Relaxed structures: PtPd3Ni2Si3

Biaxial strain was applied to PtPd3Ni2Si3 in the (001) plane. Positive strain is tensile. Indices refer to the conventional cell of the ordered crystal (Amm2). On the hexagonal axes of the simpler crystal in which Ni and Pt aren't told apart, (001) is of the type {11-20}. The atoms and the rest of the lattice relaxed, so that the only stress is the imposed one.

PtPd3Ni2Si3 (Amm2), relaxed in r2SCAN (VASP):
{"group": "Amm2", "cell": {"a": 3.575, "b": 10.55, "c": 6.292}, "sites": [["Ni", "4d", 0, 0.1278, 0.8734], ["Pd", "2b", 0.5, 0, 0.6159], ["Pd", "4e", 0.5, 0.21, 0.1819], ["Pt", "2a", 0, 0, 0.2606], ["Si", "2b", 0.5, 0, 0.9948], ["Si", "4d", 0, 0.1692, 0.5091]]}

PtPd3Ni2Si3 (Amm2), relaxed in PBEsol (Quantum ESPRESSO):
{"group": "Amm2", "cell": {"a": 3.539, "b": 10.533, "c": 6.264}, "sites": [["Ni", "4d", 0, 0.1278, 0.8725], ["Pd", "2b", 0.5, 0, 0.6135], ["Pd", "4e", 0.5, 0.2088, 0.1862], ["Pt", "2a", 0, 0, 0.2594], ["Si", "2b", 0.5, 0, 0.9932], ["Si", "4d", 0, 0.1696, 0.5082]]}

PtPd3Ni2Si3 (Amm2), -0.75% biaxial strain in the (001) plane, relaxed in r2SCAN (VASP):
{"group": "Amm2", "cell": {"a": 3.548, "b": 10.47, "c": 6.35}, "sites": [["Ni", "4d", 0, 0.128, 0.8736], ["Pd", "2b", 0.5, 0, 0.6161], ["Pd", "4e", 0.5, 0.2104, 0.1816], ["Pt", "2a", 0, 0, 0.2604], ["Si", "2b", 0.5, 0, 0.9939], ["Si", "4d", 0, 0.1686, 0.5096]]}

PtPd3Ni2Si3 (Amm2), -0.75% biaxial strain in the (001) plane, relaxed in PBEsol (Quantum ESPRESSO):
{"group": "Amm2", "cell": {"a": 3.513, "b": 10.453, "c": 6.322}, "sites": [["Ni", "4d", 0, 0.128, 0.8726], ["Pd", "2b", 0.5, 0, 0.6139], ["Pd", "4e", 0.5, 0.2092, 0.1858], ["Pt", "2a", 0, 0, 0.2594], ["Si", "2b", 0.5, 0, 0.9925], ["Si", "4d", 0, 0.169, 0.5087]]}

PtPd3Ni2Si3 (Amm2), +0.75% biaxial strain in the (001) plane, relaxed in r2SCAN (VASP):
{"group": "Amm2", "cell": {"a": 3.602, "b": 10.628, "c": 6.235}, "sites": [["Ni", "4d", 0, 0.1276, 0.8733], ["Pd", "2b", 0.5, 0, 0.6157], ["Pd", "4e", 0.5, 0.2097, 0.1821], ["Pt", "2a", 0, 0, 0.261], ["Si", "2b", 0.5, 0, 0.996], ["Si", "4d", 0, 0.1699, 0.5083]]}

PtPd3Ni2Si3 (Amm2), +0.75% biaxial strain in the (001) plane, relaxed in PBEsol (Quantum ESPRESSO):
{"group": "Amm2", "cell": {"a": 3.566, "b": 10.611, "c": 6.207}, "sites": [["Ni", "4d", 0, 0.1276, 0.8725], ["Pd", "2b", 0.5, 0, 0.6133], ["Pd", "4e", 0.5, 0.2084, 0.1865], ["Pt", "2a", 0, 0, 0.2597], ["Si", "2b", 0.5, 0, 0.9943], ["Si", "4d", 0, 0.1702, 0.5074]]}

PtPd3Ni2Si3 (Amm2), +1.5% biaxial strain in the (001) plane, relaxed in r2SCAN (VASP):
{"group": "Amm2", "cell": {"a": 3.629, "b": 10.707, "c": 6.18}, "sites": [["Ni", "4d", 0, 0.1273, 0.1268], ["Pd", "2b", 0.5, 0, 0.3844], ["Pd", "4e", 0.5, 0.2093, 0.8177], ["Pt", "2a", 0, 0, 0.7387], ["Si", "2b", 0.5, 0, 0.0028], ["Si", "4d", 0, 0.1706, 0.4925]]}

PtPd3Ni2Si3 (Amm2), +1.5% biaxial strain in the (001) plane, relaxed in PBEsol (Quantum ESPRESSO):
{"group": "Amm2", "cell": {"a": 3.593, "b": 10.69, "c": 6.152}, "sites": [["Ni", "4d", 0, 0.1273, 0.1276], ["Pd", "2b", 0.5, 0, 0.3869], ["Pd", "4e", 0.5, 0.2082, 0.8133], ["Pt", "2a", 0, 0, 0.7399], ["Si", "2b", 0.5, 0, 0.0045], ["Si", "4d", 0, 0.1709, 0.4934]]}

PtPd3Ni2Si3 (Amm2), +1.5% biaxial strain in the (001) plane, other dimensions held, relaxed in r2SCAN (VASP):
{"group": "Amm2", "cell": {"a": 3.629, "b": 10.707, "c": 6.292}, "sites": [["Ni", "4d", 0, 0.1278, 0.8738], ["Pd", "2b", 0.5, 0, 0.6177], ["Pd", "4e", 0.5, 0.2101, 0.1789], ["Pt", "2a", 0, 0, 0.2621], ["Si", "2b", 0.5, 0, 0.9973], ["Si", "4d", 0, 0.1694, 0.5087]]}

PtPd3Ni2Si3 (Amm2), +1.5% biaxial strain in the (001) plane, other dimensions held, relaxed in PBEsol (Quantum ESPRESSO):
{"group": "Amm2", "cell": {"a": 3.593, "b": 10.69, "c": 6.264}, "sites": [["Ni", "4d", 0, 0.1278, 0.8729], ["Pd", "2b", 0.5, 0, 0.6149], ["Pd", "4e", 0.5, 0.2087, 0.1839], ["Pt", "2a", 0, 0, 0.2607], ["Si", "2b", 0.5, 0, 0.9954], ["Si", "4d", 0, 0.1698, 0.5077]]}
